Relaxed structures: SnGe

In SnGe, every Sn atom was replaced by Si or Pb. Each began in the structure of SnGe, and the atoms and the lattice relaxed within its symmetry.

PbGe (F-43m), relaxed in LDA:
{"group": "F-43m", "cell": {"a": 6.258}, "sites": [["Ge", "4b", 0, 0, 0.5], ["Pb", "4d", 0.25, 0.25, 0.75]]}

PbGe (F-43m), held on the lattice of SnGe, relaxed in LDA:
{"group": "F-43m", "cell": {"a": 6.057}, "sites": [["Ge", "4b", 0, 0, 0.5], ["Pb", "4d", 0.25, 0.25, 0.75]]}
